Relaxed structures: Zr3NbN4

In Zr3NbN4, one N atom in 16 (next to 1 Nb and 5 Zr) was replaced by C, F or S. All runs used one cell of 32 atoms, in which the atoms and the lattice relaxed.

C substituting for N (next to 1 Nb and 5 Zr) in Zr3NbN4 (Cmmm), 1 in 16, relaxed in PBEsol:
{"group": "Imm2", "cell": {"a": 6.38, "b": 12.79, "c": 9.021}, "sites": [["C", "2a", 0, 0, 0.7474], ["N", "2a", 0, 0, 0.2511], ["N", "2b", 0, 0.5, 0.251], ["N", "2b", 0, 0.5, 0.7496], ["N", "4d", 0, 0.2484, 0.2509], ["N", "4d", 0, 0.2509, 0.7494], ["N", "8e", 0.2464, 0.3747, 0.5001], ["N", "8e", 0.2481, 0.1248, 0.4997], ["Nb", "2a", 0, 0, 0.5049], ["Nb", "2b", 0, 0.5, 0.5015], ["Nb", "4d", 0, 0.249, 0.5002], ["Zr", "2a", 0, 0, 0.9962], ["Zr", "2b", 0, 0.5, 0.9997], ["Zr", "4d", 0, 0.2494, 0], ["Zr", "8e", 0.2497, 0.3756, 0.7496], ["Zr", "8e", 0.2498, 0.1253, 0.7499]]}

F substituting for N (next to 1 Nb and 5 Zr) in Zr3NbN4 (Cmmm), 1 in 16, relaxed in PBEsol:
{"group": "Imm2", "cell": {"a": 6.39, "b": 12.779, "c": 9.073}, "sites": [["F", "2b", 0, 0.5, 0.2392], ["N", "2a", 0, 0, 0.2511], ["N", "2a", 0, 0, 0.7498], ["N", "2b", 0, 0.5, 0.7509], ["N", "4d", 0, 0.253, 0.253], ["N", "4d", 0, 0.2537, 0.7521], ["N", "8e", 0.2429, 0.3761, 0.4974], ["N", "8e", 0.2484, 0.3759, 0.0006], ["Nb", "2a", 0, 0, 0.5049], ["Nb", "2b", 0, 0.5, 0.5255], ["Nb", "4d", 0, 0.2482, 0.5041], ["Zr", "2a", 0, 0, 0.9966], ["Zr", "2b", 0, 0.5, 0.9798], ["Zr", "4d", 0, 0.2484, 0.0015], ["Zr", "8e", 0.2324, 0.132, 0.7481], ["Zr", "8e", 0.2466, 0.1263, 0.2491]]}

S substituting for N (next to 1 Nb and 5 Zr) in Zr3NbN4 (Cmmm), 1 in 16, relaxed in PBEsol:
{"group": "Imm2", "cell": {"a": 6.424, "b": 12.898, "c": 9.107}, "sites": [["N", "2a", 0, 0, 0.246], ["N", "2b", 0, 0.5, 0.2515], ["N", "2b", 0, 0.5, 0.751], ["N", "4d", 0, 0.2407, 0.2477], ["N", "4d", 0, 0.2517, 0.7487], ["N", "8e", 0.2474, 0.3747, 0.5017], ["N", "8e", 0.2484, 0.1253, 0.5008], ["Nb", "2a", 0, 0, 0.4772], ["Nb", "2b", 0, 0.5, 0.4954], ["Nb", "4d", 0, 0.2496, 0.4957], ["S", "2a", 0, 0, 0.7423], ["Zr", "2a", 0, 0, 0.0154], ["Zr", "2b", 0, 0.5, 0.0052], ["Zr", "4d", 0, 0.2498, 0.9998], ["Zr", "8e", 0.2309, 0.3652, 0.2547], ["Zr", "8e", 0.2484, 0.3758, 0.7509]]}
